Monoclinic Mo2ReSSe5 from first principles

The starting structure is that of MoSe2 (R3m), with 1/3 of the Mo replaced by Re and 1/6 of the Se replaced by S in one ordered arrangement.

How was it computed?
r2SCAN+D3(BJ): meta-GGA DFT (our DFT code), gave the structure
HSE06+D3(BJ): hybrid DFT (our DFT code), at the r2SCAN+D3(BJ) geometry
rVV10: plane-wave DFT (our DFT code), relaxed for itself
HISS: hybrid DFT (our DFT code), at the r2SCAN+D3(BJ) geometry

Computing times, on virtual CPUs of a shared Intel Xeon server
Method | k-points | One run
r2SCAN+D3(BJ) (our DFT code) | 7×7×5 | 3.1 min on 2 CPUs
r2SCAN+D3(BJ) (VASP) | 7×7×5 | not given
rVV10 (our DFT code) | 7×7×5 | 2 min on 2 CPUs
r2SCAN+SOC (our DFT code) | 7×7×5 | 6.5 min on 2 CPUs
HISS (our DFT code) | 7×7×5 | 3.3 min on 8 CPUs
HSE06+D3(BJ) (our DFT code) | 7×7×5 | 3.2 min on 8 CPUs
One run is the wall time to compute the 9-atom cell from scratch, at fixed geometry with those k-points, plus any analysis of its bands, orbitals and charges, which differs between methods.

The formation energy's elemental references include the S8 molecule. HSE06+D3(BJ) tends to make a metal's bands too wide and its moments too large, so a GGA is often nearer to measurement. HISS tends to make a metal's bands too wide and its moments too large, so a GGA is often nearer to measurement. HISS is a doubly range-separated hybrid on PBE, with exact exchange only at middle range. The density of states is a broadened average over interpolated bands, and can be 20% or more from the value at the Fermi level itself.

What does the calculation predict?
Method | Formation energy (eV/atom) | Volume per atom (Å³) | Density of states at E_F (states/eV per atom)
r2SCAN+D3(BJ) | −0.601 | 19.83 | 0.51
HSE06+D3(BJ) | n/a | n/a | 0.39
rVV10 | −0.469 | 20.63 | 0.54
HISS | n/a | n/a | 0.38

It has no band gap in r2SCAN+D3(BJ), and the states at the Fermi level are mainly Mo d and Re d. It has none in HISS or HSE06+D3(BJ) either.

Where are the atoms?
The crystal is monoclinic (Cm). Its primitive cell in POSCAR format:
Mo2ReSSe5
1.0
2.8349 -4.8956 0.0105
2.8349 4.8956 0.0105
-1.8657 0 6.4228
S Se Mo Re
1 5 2 1
Direct
0.9224 0.9224 0.7571
0.7454 0.4181 0.2522
0.5798 0.2515 0.7412
0.4181 0.7454 0.2522
0.2515 0.5798 0.7412
0.0867 0.0867 0.2676
0.0025 0.6786 0.9974
0.6786 0.0025 0.9974
0.3159 0.3159 0.9966